Relaxed structures: AlBiSe

In AlBiSe, every Al atom was replaced by Ga or In. Each began in the structure of AlBiSe, and the atoms and the lattice relaxed within its symmetry.

AlBiSe (P21/m), relaxed in r2SCAN+rVV10 (our DFT code):
{"group": "P2_1/m", "cell": {"a": 6.23, "b": 3.984, "c": 7.489, "beta": 105.23}, "sites": [["Al", "2e", 0.1209, 0.75, 0.6678], ["Bi", "2e", 0.1863, 0.75, 0.0418], ["Se", "2e", 0.2596, 0.25, 0.534]]}

AlBiSe (P21/m), relaxed in LDA (SIESTA):
{"group": "P2_1/m", "cell": {"a": 6.009, "b": 3.963, "c": 7.301, "beta": 105.76}, "sites": [["Al", "2e", 0.1282, 0.75, 0.6761], ["Bi", "2e", 0.1954, 0.75, 0.0589], ["Se", "2e", 0.269, 0.25, 0.5351]]}

GaBiSe (P21/m), relaxed in rVV10 (our DFT code):
{"group": "P2_1/m", "cell": {"a": 6.235, "b": 4.066, "c": 7.65, "beta": 109.03}, "sites": [["Bi", "2e", 0.1937, 0.75, 0.0548], ["Ga", "2e", 0.1392, 0.75, 0.6806], ["Se", "2e", 0.2727, 0.25, 0.5391]]}

GaBiSe (P21/m), relaxed in r2SCAN+rVV10 (our DFT code):
{"group": "P2_1/m", "cell": {"a": 6.239, "b": 3.977, "c": 7.507, "beta": 107.46}, "sites": [["Bi", "2e", 0.1877, 0.75, 0.048], ["Ga", "2e", 0.1318, 0.75, 0.676], ["Se", "2e", 0.2638, 0.25, 0.5348]]}

GaBiSe (P21/m), relaxed in HSE06+D3(BJ) (our DFT code):
{"group": "P2_1/m", "cell": {"a": 6.006, "b": 3.933, "c": 7.334, "beta": 107.69}, "sites": [["Bi", "2e", 0.1948, 0.75, 0.057], ["Ga", "2e", 0.1401, 0.75, 0.6795], ["Se", "2e", 0.2716, 0.25, 0.5326]]}

InBiSe (P21/m), relaxed in rVV10 (our DFT code):
{"group": "P2_1/m", "cell": {"a": 6.486, "b": 4.231, "c": 7.952, "beta": 111.78}, "sites": [["Bi", "2e", 0.1859, 0.75, 0.0738], ["In", "2e", 0.1613, 0.75, 0.6969], ["Se", "2e", 0.2834, 0.25, 0.5391]]}

InBiSe (P21/m), relaxed in r2SCAN+rVV10 (our DFT code):
{"group": "P2_1/m", "cell": {"a": 6.436, "b": 4.149, "c": 7.865, "beta": 109.94}, "sites": [["Bi", "2e", 0.1814, 0.75, 0.0641], ["In", "2e", 0.1517, 0.75, 0.6902], ["Se", "2e", 0.2759, 0.25, 0.5352]]}

InBiSe (P21/m), relaxed in HSE06+D3(BJ) (our DFT code):
{"group": "P2_1/m", "cell": {"a": 6.214, "b": 4.097, "c": 7.66, "beta": 110.22}, "sites": [["Bi", "2e", 0.1872, 0.75, 0.073], ["In", "2e", 0.1624, 0.75, 0.6944], ["Se", "2e", 0.282, 0.25, 0.5314]]}

InBiSe (P21/m), relaxed in LDA (SIESTA):
{"group": "P2_1/m", "cell": {"a": 6.274, "b": 4.13, "c": 7.587, "beta": 111.28}, "sites": [["Bi", "2e", 0.1877, 0.75, 0.0836], ["In", "2e", 0.1675, 0.75, 0.6994], ["Se", "2e", 0.2846, 0.25, 0.5312]]}

GaBiSe (P21/m), held on the lattice of AlBiSe, relaxed in r2SCAN+D3(BJ) (our DFT code):
{"group": "P2_1/m", "cell": {"a": 6.232, "b": 3.979, "c": 7.49, "beta": 105.26}, "sites": [["Bi", "2e", 0.1855, 0.75, 0.0416], ["Ga", "2e", 0.1301, 0.75, 0.6713], ["Se", "2e", 0.2612, 0.25, 0.5269]]}

GaBiSe (P21/m), held on the lattice of AlBiSe, relaxed in rVV10 (our DFT code):
{"group": "P2_1/m", "cell": {"a": 6.204, "b": 4.049, "c": 7.638, "beta": 106.55}, "sites": [["Bi", "2e", 0.1924, 0.75, 0.048], ["Ga", "2e", 0.1378, 0.75, 0.6754], ["Se", "2e", 0.2708, 0.25, 0.5296]]}

GaBiSe (P21/m), held on the lattice of AlBiSe, relaxed in r2SCAN+rVV10 (our DFT code):
{"group": "P2_1/m", "cell": {"a": 6.231, "b": 3.984, "c": 7.488, "beta": 105.24}, "sites": [["Bi", "2e", 0.1857, 0.75, 0.0423], ["Ga", "2e", 0.1305, 0.75, 0.6715], ["Se", "2e", 0.2612, 0.25, 0.5265]]}

GaBiSe (P21/m), held on the lattice of AlBiSe, relaxed in HSE06+D3(BJ) (our DFT code):
{"group": "P2_1/m", "cell": {"a": 5.981, "b": 3.934, "c": 7.269, "beta": 105.51}, "sites": [["Bi", "2e", 0.1934, 0.75, 0.0536], ["Ga", "2e", 0.1402, 0.75, 0.6754], ["Se", "2e", 0.2697, 0.25, 0.5234]]}
